Orthorhombic TaNbP2 from first principles

This crystal was built from TaMoP2 (Imm2; itself made from MoP by substitution) by replacing Mo by Nb.

Method
We optimised the atoms and lattice with plane-wave PBE in VASP, keeping the symmetry. For comparison we relaxed it with the machine-learned potential SevenNet-l3i5 and PBEsol (our DFT code).

Computing times, on virtual CPUs of a shared Intel Xeon (Granite Rapids) server
Method | k-points | One run
PBE (VASP) | 12×12×12 | not given
PBEsol (our DFT code) | 12×12×12 | 97 s on 1 CPU
r2SCAN (our DFT code) | 12×12×12 | 2.1 min on 1 CPU
SevenNet-l3i5 | n/a | under 1 s on 1 CPU
One run is the wall time to compute the 4-atom cell from scratch, at fixed geometry with those k-points, plus any analysis of its bands, orbitals and charges, which differs between methods.

The density of states is a broadened average over interpolated bands, and can be 20% or more from the value at the Fermi level itself. The formation energy's elemental references include orthorhombic P. The Fermi velocity is from interpolated bands, which at times puts it 10 to 20% too low.

Properties
Formation energy (eV/atom): PBE gives −0.985, SevenNet-l3i5 gives −0.998, PBEsol gives −1.063
Volume per atom (Å³): PBE gives 15.96, SevenNet-l3i5 gives 16.01, PBEsol gives 15.53
Bulk modulus (GPa): SevenNet-l3i5 gives 195
Density of states at E_F (states/eV per atom): PBE gives 0.18, PBEsol gives 0.17
Mean Fermi velocity (10⁵ m/s): PBE gives 3.5, PBEsol gives 3.6

It has no band gap in PBE, and the states at the Fermi level are mainly Nb d and Ta d.

Stability
At 0 K, SevenNet-l3i5 finds no imaginary vibration in a supercell of 32 atoms.

Structure
The crystal is orthorhombic (Imm2). Its primitive cell in fractional coordinates:
a, b, c = 4.711, 4.711, 4.711 Å; α, β, γ = 138.7°, 89.74°, 104.68°
P 0.4173 0.6667 0.7506
P 0.9161 0.6667 0.2494
Nb 0.0009 0.0009 0
Ta 0.499 0.999 0.5